Relaxed structures: Hf2Zr3O10

Biaxial strain was applied to Hf2Zr3O10 in the (001) plane. Positive strain is tensile. The atoms and the rest of the lattice relaxed, so that the only stress is the imposed one.

Hf2Zr3O10 (I4/mmm), +0.75% biaxial strain in the (001) plane, relaxed in PBE (VASP):
{"group": "I4/mmm", "cell": {"a": 3.633, "c": 25.435}, "sites": [["Hf", "4e", 0, 0, 0.0999], ["O", "4d", 0, 0.5, 0.25], ["O", "8g", 0, 0.5, 0.0504], ["O", "8g", 0, 0.5, 0.1494], ["Zr", "2b", 0, 0, 0.5], ["Zr", "4e", 0, 0, 0.3002]]}

Hf2Zr3O10 (I4/mmm), +1.5% biaxial strain in the (001) plane, relaxed in PBE (VASP):
{"group": "I4/mmm", "cell": {"a": 3.66, "c": 25.373}, "sites": [["Hf", "4e", 0, 0, 0.0999], ["O", "4d", 0, 0.5, 0.25], ["O", "8g", 0, 0.5, 0.0504], ["O", "8g", 0, 0.5, 0.1494], ["Zr", "2b", 0, 0, 0.5], ["Zr", "4e", 0, 0, 0.3002]]}

Hf2Zr3O10 (I4/mmm), +2.25% biaxial strain in the (001) plane, relaxed in PBE (VASP):
{"group": "I4/mmm", "cell": {"a": 3.687, "c": 25.315}, "sites": [["Hf", "4e", 0, 0, 0.0999], ["O", "4d", 0, 0.5, 0.25], ["O", "8g", 0, 0.5, 0.0503], ["O", "8g", 0, 0.5, 0.1494], ["Zr", "2b", 0, 0, 0.5], ["Zr", "4e", 0, 0, 0.3002]]}

Hf2Zr3O10 (I4/mmm), +2.25% biaxial strain in the (001) plane, other dimensions held, relaxed in PBE (VASP):
{"group": "I4/mmm", "cell": {"a": 3.687, "c": 25.501}, "sites": [["Hf", "4e", 0, 0, 0.0999], ["O", "4d", 0, 0.5, 0.25], ["O", "8g", 0, 0.5, 0.0504], ["O", "8g", 0, 0.5, 0.1494], ["Zr", "2b", 0, 0, 0.5], ["Zr", "4e", 0, 0, 0.3002]]}
